Monoclinic TaW3Ag from first principles

The starting structure is that of W (Im-3m), with 1/5 of the W replaced by Ta and 1/5 of the W replaced by Ag in one ordered arrangement.

We optimised the atoms and lattice with plane-wave PBEsol in GPAW, keeping the symmetry. For comparison we relaxed it with the machine-learned potential PET-OMAD-S.

Computing times, on virtual CPUs of a shared server
Method | k-points | One run
PBEsol (GPAW) | 9×9×15 | 3.1 min on 8 CPUs
r2SCAN (VASP) | 9×9×15 | not given
PET-OMAD-S | n/a | 1.1 s on 1 CPU
One run is the wall time to compute the 5-atom cell from scratch, at fixed geometry with those k-points, plus any analysis of its bands, orbitals and charges, which differs between methods.

The density of states is a broadened average over interpolated bands, and can be 20% or more from the value at the Fermi level itself.

The crystal is monoclinic, Cm (No. 8), with a = 13.269 Å, b = 4.552 Å, c = 2.702 Å, β = 97.4°. Its sites are Ag 2a (0.2006, 0, 0.800); Ta 2a (0.9991, 0, 0.002); W 2a (0.4006, 0, 0.588), 2a (0.8030, 0, 0.217), 2a (0.5967, 0, 0.393).

At 0 K, PET-OMAD-S finds no imaginary vibration in a supercell of 80 atoms. In PBEsol it is unstable against its elements.

Method | Formation energy (eV/atom) | Volume per atom (Å³) | Bulk modulus (GPa) | Density of states at E_F (states/eV per atom)
PBEsol | 0.287 | 16.18 | n/a | 0.63
PET-OMAD-S | 0.295 | 16.16 | 240 | n/a

It has no band gap in PBEsol.